Relaxed structures from a DFT study of ZnO (P63mc) with Se on 2.78% of the O sites (1.2×10²¹ cm⁻³); periodic array of neutral dopants, at the undoped r2SCAN lattice

They can include metastable forms, forms that only their symmetry keeps from distorting, and reference structures, such as a clean host or a free molecule. Many lattices were held, and may come from another functional.

A doped cell (35 O, 1 Se and 36 Zn atoms), relaxed in r2SCAN on the undoped crystal's lattice:
72
Lattice="9.7064 0 0 4.8532 8.406 0 0 0 10.4233" pbc="T T T"
Zn 6.425 1.888 0.023
Zn 9.753 1.888 0.024
Zn 4.847 4.62 0.024
Zn 11.331 4.619 0.024
Zn 8.089 4.67 0.03
Zn 6.511 7.503 0.023
Zn 9.666 7.503 0.024
O 12.944 7.473 1.944
O 3.236 1.868 1.972
O 6.433 1.886 1.98
O 9.746 1.887 1.98
O 4.85 4.628 1.981
O 11.329 4.629 1.981
O 8.089 4.67 1.998
O 6.506 7.496 1.98
O 9.673 7.497 1.981
Zn 8.09 0.974 2.479
Zn 4.888 6.519 2.479
Zn 11.292 6.52 2.479
Zn 1.631 0.942 2.638
Zn 4.841 0.942 2.638
Zn 3.236 3.721 2.638
Zn 6.475 3.738 2.638
Zn 9.704 3.739 2.638
Zn 8.09 6.535 2.638
O 8.089 0.997 4.446
O 4.909 6.506 4.447
O 11.27 6.507 4.446
O 1.615 0.932 4.607
O 4.856 0.933 4.607
O 3.235 3.739 4.607
O 6.473 3.738 4.6
O 9.706 3.737 4.6
O 8.089 6.537 4.6
Zn 12.943 7.472 4.775
Zn 3.235 1.868 5.231
Zn 6.493 1.858 5.203
Zn 9.685 1.858 5.203
Zn 4.856 4.694 5.203
Zn 8.09 4.67 5.211
Zn 11.323 4.694 5.203
Zn 6.452 7.458 5.203
Zn 9.726 7.459 5.203
Se 12.941 7.47 7.117
O 3.236 1.868 7.198
O 6.441 1.92 7.179
O 9.738 1.92 7.179
O 4.884 4.616 7.179
O 11.295 4.617 7.179
O 8.089 4.67 7.192
O 6.532 7.472 7.179
O 9.646 7.473 7.179
Zn 1.613 0.931 7.794
Zn 4.859 0.931 7.794
Zn 3.236 3.741 7.794
Zn 6.485 3.744 7.829
Zn 9.693 3.743 7.829
Zn 8.089 6.522 7.828
Zn 8.09 1.219 7.951
Zn 5.101 6.395 7.951
Zn 11.076 6.395 7.952
O 1.623 0.937 9.776
O 4.848 0.937 9.776
O 3.236 3.729 9.777
O 6.482 3.742 9.8
O 9.697 3.742 9.8
O 8.089 6.526 9.799
O 8.089 0.992 9.899
O 4.903 6.509 9.899
O 11.273 6.509 9.9
Zn 3.236 1.868 10.418
Zn 12.942 7.472 10.355
